Ba2Ti2SnO8 (C2/m)

This crystal was modelled from Ca2Ti2SnO8 (C2/m) by replacing Ca by Ba.

We optimised the atoms and lattice with plane-wave HSE06 in our DFT code, keeping the symmetry. For comparison we relaxed it with r2SCAN (our DFT code) and local-orbital LDA+U (SIESTA; U = 2.5 eV on Ti 3d).

Computing times, on virtual CPUs of a shared AMD EPYC server
Method | k-points | One run
HSE06 (our DFT code) | 5×5×5 | 81 s on 4 CPUs
r2SCAN (our DFT code) | 5×5×5 | 72 s on 1 CPU
LDA+U (SIESTA) | 5×5×5 | not given
r2SCAN+rVV10 (our DFT code) | 5×5×5 | 43 s on 1 CPU
LC-ωPBE (our DFT code) | 3×3×3 | 87 s on 1 CPU
One run is the wall time to compute the 13-atom cell from scratch, at fixed geometry with those k-points, plus any analysis of its bands, orbitals and charges, which differs between methods. Semilocal runs correct the energies, forces and stresses of LC-ωPBE (our DFT code) for a coarse k-mesh, and a single run's time leaves them out.

A machine-learned potential finds that this structure, once disturbed, distorts and gains at least 21 meV per atom.

The crystal is monoclinic (C2/m). Its primitive cell in POSCAR format:
Ba2Ti2SnO8
1.0
-2.1248 -3.1033 -5.8653
-2.1248 3.1033 -5.8653
5.3778 0 0.0364
O Ba Ti Sn
8 2 2 1
Direct
0.091 0.091 0.9027
0.909 0.909 0.0973
0.4052 0.4052 0.0263
0.5948 0.5948 0.9737
0.868 0.313 0.3677
0.132 0.687 0.6323
0.687 0.132 0.6323
0.313 0.868 0.3677
0.2789 0.2789 0.3196
0.7211 0.7211 0.6804
0.7322 0.2678 0
0.2678 0.7322 0
0 0 0.5

Band gap (eV): HSE06 gives 4.33, r2SCAN gives 3.07, LDA+U gives 2.92
Formation energy (eV/atom): HSE06 gives −2.815, r2SCAN gives −2.965
Volume per atom (Å³): HSE06 gives 15.02, r2SCAN gives 15.12, LDA+U gives 14.72
Harmonic-mean hole mass (m_e): r2SCAN gives 1.47

In HSE06 the gap is indirect. LC-ωPBE typically makes a semiconductor's gap 4.5 eV too wide. The hybrid LC-ωPBE in our DFT code disagrees on the band gap, giving 9.91 eV.

At 0 K, PBEsol in our DFT code finds it unstable, with imaginary vibration at the zone centre (down to 52i cm⁻¹).